Relaxed structures: CuBiAsCl

In CuBiAsCl at 1 GPa, every As atom was replaced by P or Sb. Each began in the structure of CuBiAsCl, and the atoms and the lattice relaxed at 1 GPa within its symmetry.

CuBiAsCl (R3m), at 1 GPa, relaxed in PBE (VASP):
{"group": "R3m", "cell": {"a": 3.931, "c": 24.787}, "sites": [["As", "3a", 0, 0, 0.8985], ["Bi", "3a", 0, 0, 0.5018], ["Cl", "3a", 0, 0, 0.356], ["Cu", "3a", 0, 0, 0.9937]]}

CuBiPCl (R3m), at 1 GPa, relaxed in PBE (VASP):
{"group": "R3m", "cell": {"a": 3.841, "c": 24.52}, "sites": [["Bi", "3a", 0, 0, 0.5048], ["Cl", "3a", 0, 0, 0.3584], ["Cu", "3a", 0, 0, 0.988], ["P", "3a", 0, 0, 0.8988]]}

CuBiSbCl (R3m), at 1 GPa, relaxed in PBE (VASP):
{"group": "R3m", "cell": {"a": 4.069, "c": 25.454}, "sites": [["Bi", "3a", 0, 0, 0.497], ["Cl", "3a", 0, 0, 0.3556], ["Cu", "3a", 0, 0, 0.9989], ["Sb", "3a", 0, 0, 0.8985]]}
